Relaxed structures: ZrHfC2

Films of ZrHfC2 with (10-10) faces were cut to different thicknesses. Each has the bulk's composition, and bare surfaces. Indices refer to the conventional cell of the ordered crystal (R-3m). On the cubic axes of the simpler crystal in which Zr and Hf aren't told apart, (10-10) is of the type {211}. The in-plane lattice was held at the bulk's, and all atoms relaxed.

The (10-10) surface of ZrHfC2 (R-3m), 3.8 Å film, relaxed in r2SCAN:
16
Lattice="16.1982 0 0 0 3.3063 0 0 0 15.8404" pbc="T T F"
C 1.989 0 6.845
Hf 3.383 1.653 6.83
Zr 11.431 1.653 6.758
C 9.995 0 6.884
C 13.804 1.653 7.122
C 5.736 1.653 7.211
Zr 16.08 1.653 7.264
Hf 7.979 1.653 7.375
Hf 13.618 0 8.466
Zr 5.518 0 8.577
C 15.861 0 8.63
C 7.793 0 8.718
Hf 2.016 0 9.01
C 3.411 1.653 8.995
C 11.602 1.653 8.956
Zr 10.167 0 9.082

The (10-10) surface of ZrHfC2 (R-3m), 4.7 Å film, relaxed in r2SCAN:
20
Lattice="16.1982 0 0 0 3.3063 0 0 0 16.7872" pbc="T T F"
Hf 2.592 1.653 6.611
C 6.754 1.653 6.651
Zr 10.771 1.653 6.812
C 14.655 1.653 6.782
Zr 5.525 0 7.212
C 1.481 0 7.372
C 9.598 0 7.524
Hf 13.531 0 7.51
C 4.035 1.653 8.237
Zr 0 1.653 8.394
Hf 8.099 1.653 8.394
C 12.164 1.653 8.55
Hf 2.667 0 9.278
C 6.6 0 9.263
C 14.717 0 9.415
Zr 10.673 0 9.575
C 1.543 1.653 10.005
Zr 5.427 1.653 9.975
C 9.445 1.653 10.136
Hf 13.606 1.653 10.176

The (10-10) surface of ZrHfC2 (R-3m), 5.7 Å film, relaxed in r2SCAN:
24
Lattice="16.1982 0 0 0 3.3063 0 0 0 17.734" pbc="T T F"
Hf 2.736 1.653 6.704
C 14.555 1.653 6.69
C 6.632 1.653 6.753
Zr 10.8 1.653 6.797
C 1.552 0 7.325
Zr 5.498 0 7.425
C 9.625 0 7.484
Hf 13.515 0 7.479
Zr 16.139 1.653 8.13
Hf 8.073 1.653 8.302
C 3.967 1.653 8.44
C 12.096 1.653 8.524
C 14.901 0 9.21
C 6.832 0 9.293
Hf 2.725 0 9.432
Zr 10.858 0 9.604
C 1.174 1.653 10.25
Zr 5.301 1.653 10.309
Hf 13.482 1.653 10.255
C 9.246 1.653 10.409
Zr -0.001 0 10.937
C 4.167 0 10.981
Hf 8.063 0 11.03
C 12.442 0 11.044
